ScAuGa (P63mc)

This crystal was built from ScAuGe (P63mc) by replacing Ge by Ga.

Our DFT code relaxed the cell in r2SCAN, with our DFT code's soft PAW datasets, plane waves to 500 eV, Gaussian smearing of 0.1 eV. A copy was also relaxed with PBEsol (our DFT code), the machine-learned potential PET-OMat-S and revPBE (GPAW).

Computing times, on virtual CPUs of a shared Intel Xeon (Granite Rapids) server
Method | k-points | One run
r2SCAN (our DFT code) | 9×9×5 | 75 s on 1 CPU
r2SCAN (GPAW) | 9×9×5 | not given
PBEsol (our DFT code) | 9×9×5 | 55 s on 1 CPU
revPBE (GPAW) | 9×9×5 | not given
LAK (VASP) | 9×9×5 | not given
PET-OMat-S | n/a | 2.4 s on 1 CPU
One run is the wall time to compute the 6-atom cell from scratch, at fixed geometry with those k-points, plus any analysis of its bands, orbitals and charges, which differs between methods.

The density of states is a broadened average over interpolated bands, and can be 20% or more from the value at the Fermi level itself.

The crystal is hexagonal (P63mc). Its primitive cell in POSCAR format:
ScAuGa
1.0
4.3931 0 0
-2.1965 3.8045 0
0 0 6.5726
Sc Ga Au
2 2 2
Direct
0 0 0.0018
0 0 0.5018
0.3333 0.6667 0.2771
0.6667 0.3333 0.7771
0.3333 0.6667 0.7204
0.6667 0.3333 0.2204

Property | Method and value
Formation energy (eV/atom) | r2SCAN gives −0.807, PBEsol gives −0.782, PET-OMat-S gives −0.736, revPBE gives −0.726
Volume per atom (Å³) | r2SCAN gives 18.31, PBEsol gives 17.84, PET-OMat-S gives 18.67, revPBE gives 19.11
Bulk modulus (GPa) | PBEsol gives 106, PET-OMat-S gives 95
Density of states at E_F (states/eV per atom) | r2SCAN gives 0.50, PBEsol gives 0.56, revPBE gives 0.60
Shear modulus (GPa) | PBEsol gives 48, PET-OMat-S gives 40
Debye temperature from elasticity (K) | PBEsol gives 283, PET-OMat-S gives 261
Highest phonon at Γ (cm⁻¹) | PBEsol gives 252, PET-OMat-S gives 242

It has no band gap in r2SCAN.

At 0 K, PBEsol finds no imaginary vibration at the zone centre.